Relaxed structures: HfO2

The amount of F in strained HfO2 was varied, by putting it in place of one O atom in cells of 24, 12 and 6 atoms. In each cell the atoms and the lattice normal to the strained plane relaxed.

F substituting for O in HfO2 (P42/nmc), under +0.5% of biaxial strain in the (001) plane, 6.25% F, relaxed in PBEsol (VASP):
24
Lattice="0 7.1399 0 -7.1399 0 0 3.5699 3.5699 5.1009" pbc="T T T"
Hf -3.57 0.052 0.045
Hf -3.57 3.518 0.045
O -3.57 5.355 0.962
O -3.57 1.785 1.144
O 0 1.785 1.073
O 0 5.355 1.083
O -5.341 3.578 1.491
O -1.799 3.578 1.491
O -5.341 7.132 1.491
O -1.799 7.132 1.491
Hf -5.272 1.785 2.508
Hf -1.868 1.785 2.508
Hf -1.768 5.355 2.55
Hf 1.768 5.355 2.55
F 0 8.925 3.544
O -3.57 5.355 3.589
O -3.57 8.925 3.634
O 0 5.355 3.662
O -1.753 3.492 4.04
O 1.753 3.492 4.04
O -1.753 7.218 4.04
O 1.753 7.218 4.04
Hf -3.57 3.569 5.097
Hf -3.57 7.141 5.097

F substituting for O in HfO2 (P42/nmc), under +0.5% of biaxial strain in the (001) plane, 12.5% F, relaxed in PBEsol (VASP):
12
Lattice="-3.5699 3.5699 0 -3.5699 -3.5699 0 3.5699 0 5.0526" pbc="T T T"
Hf -3.57 -3.457 0.053
Hf -3.57 -0.113 0.053
O -3.57 1.785 1.187
O -3.57 -1.785 1.346
O -5.355 0 1.263
O -1.785 0 1.263
Hf -1.673 -1.785 2.472
Hf -1.897 1.785 2.472
O 0 -1.785 3.788
O -1.785 0 3.787
O 1.785 0 3.787
F 0 1.785 3.792

F substituting for O in HfO2 (P42/nmc), under +0.5% of biaxial strain in the (001) plane, 25% F, relaxed in PBEsol (VASP):
6
Lattice="3.5699 0 0 0 3.5699 0 0 0 5.1583" pbc="T T T"
Hf 0 0 0.153
O 1.785 0 1.237
O 0 1.785 1.198
Hf 1.785 1.785 2.515
O 1.785 0 3.918
F 0 1.785 3.875
